Relaxed structures: Hf6CoBi2

In Hf6CoBi2, a fraction x of the Co atoms was replaced by Ag. Every composition used one cell of 18 atoms with 2 of these sites, and the atoms and the lattice relaxed.

Hf6AgBi2 (P-62m), relaxed in PBE (VASP):
{"group": "P-62m", "cell": {"a": 7.864, "c": 3.787}, "sites": [["Ag", "1b", 0, 0, 0.5], ["Bi", "2c", "1/3", "2/3", 0], ["Hf", "3f", 0, 0.7504, 0], ["Hf", "3g", 0, 0.396, 0.5]]}
